Relaxed structures: CrPt2Pd

One point defect at a time was put into CrPt2Pd: Cr vacancy; Pt-on-Cr antisite. The perfect cell has 32 atoms. Its lattice was held, and the atoms relaxed.

A neutral Cr vacancy in CrPt2Pd (P4/mmm), 32-atom cell, spin-polarized, relaxed in PBEsol:
{"group": "I4/mmm", "cell": {"a": 7.706, "c": 15.384}, "sites": [["Cr", "2b", 0, 0, 0.5], ["Cr", "4c", 0, 0.5, 0], ["Cr", "4d", 0, 0.5, 0.25], ["Cr", "4e", 0, 0, 0.2491], ["Pd", "8f", 0.25, 0.25, 0.25], ["Pd", "8h", 0.2467, 0.2467, 0], ["Pt", "16n", 0, 0.2495, 0.1258], ["Pt", "16n", 0, 0.2506, 0.3757]]}

A neutral Cr vacancy in CrPt2Pd (P4/mmm), 32-atom cell, spin-polarized, relaxed in r2SCAN:
{"group": "I4/mmm", "cell": {"a": 7.788, "c": 15.534}, "sites": [["Cr", "2b", 0, 0, 0.5], ["Cr", "4c", 0, 0.5, 0], ["Cr", "4d", 0, 0.5, 0.25], ["Cr", "4e", 0, 0, 0.2504], ["Pd", "8f", 0.25, 0.25, 0.25], ["Pd", "8h", 0.2428, 0.2428, 0], ["Pt", "16n", 0, 0.2486, 0.1259], ["Pt", "16n", 0, 0.2505, 0.3767]]}

A neutral Pt-on-Cr antisite in CrPt2Pd (P4/mmm), 32-atom cell, spin-polarized, relaxed in PBEsol:
{"group": "I4/mmm", "cell": {"a": 7.706, "c": 15.384}, "sites": [["Cr", "2b", 0, 0, 0.5], ["Cr", "4c", 0, 0.5, 0], ["Cr", "4d", 0, 0.5, 0.25], ["Cr", "4e", 0, 0, 0.2499], ["Pd", "8f", 0.25, 0.25, 0.25], ["Pd", "8h", 0.2471, 0.2471, 0.5], ["Pt", "2a", 0, 0, 0], ["Pt", "16n", 0, 0.2491, 0.3746], ["Pt", "16n", 0, 0.2536, 0.1269]]}

A neutral Pt-on-Cr antisite in CrPt2Pd (P4/mmm), 32-atom cell, spin-polarized, relaxed in r2SCAN (doubtful):
{"group": "I4/mmm", "cell": {"a": 7.788, "c": 15.534}, "sites": [["Cr", "2b", 0, 0, 0.5], ["Cr", "4c", 0, 0.5, 0], ["Cr", "4d", 0, 0.5, 0.25], ["Cr", "4e", 0, 0, 0.2503], ["Pd", "8f", 0.25, 0.25, 0.25], ["Pd", "8h", 0.2487, 0.2487, 0.5], ["Pt", "2a", 0, 0, 0], ["Pt", "16n", 0, 0.2492, 0.3746], ["Pt", "16n", 0, 0.252, 0.1264]]}
